Orthorhombic Hf2Ti2CN3 from first principles

The starting structure is that of HfN (Fm-3m), with 1/4 of the N replaced by C and 1/2 of the Hf replaced by Ti in one ordered arrangement.

Structure relaxed by PBE in the program VASP. Relaxed separately: the machine-learned potential MACE-MPA-0.

Computing times, on virtual CPUs of a shared server
Method | k-points | One run
PBE (VASP) | 13×9×6 | 3.8 min on 2 CPUs
MACE-MPA-0 | n/a | under 1 s on 1 CPU
One run is the wall time to compute the 8-atom cell from scratch, at fixed geometry with those k-points, plus any analysis of its bands, orbitals and charges, which differs between methods.

The density of states is a broadened average over interpolated bands, and can be 20% or more from the value at the Fermi level itself. The formation energy's elemental references include diamond-cubic C.

The crystal is orthorhombic (Pmm2). Its primitive cell in extended XYZ format, in Å:
8
Lattice="0 0 3.1357 4.4537 0 0 0 6.2515 0" pbc="T T T"
C 2.227 3.086 0
N 2.227 0.04 0
N 0 4.734 1.568
N 0 1.505 1.568
Ti 0 0.059 0
Ti 2.227 1.556 1.568
Hf 2.227 4.712 1.568
Hf 0 3.062 0

Method | Formation energy (eV/atom) | Volume per atom (Å³) | Bulk modulus (GPa) | Density of states at E_F (states/eV per atom)
PBE | −1.547 | 10.91 | n/a | 0.37
MACE-MPA-0 | −1.604 | 10.82 | 274 | n/a

It has no band gap in PBE, and the states at the Fermi level are mainly Ti d.

At 0 K, MACE-MPA-0 finds no imaginary vibration in a supercell of 32 atoms.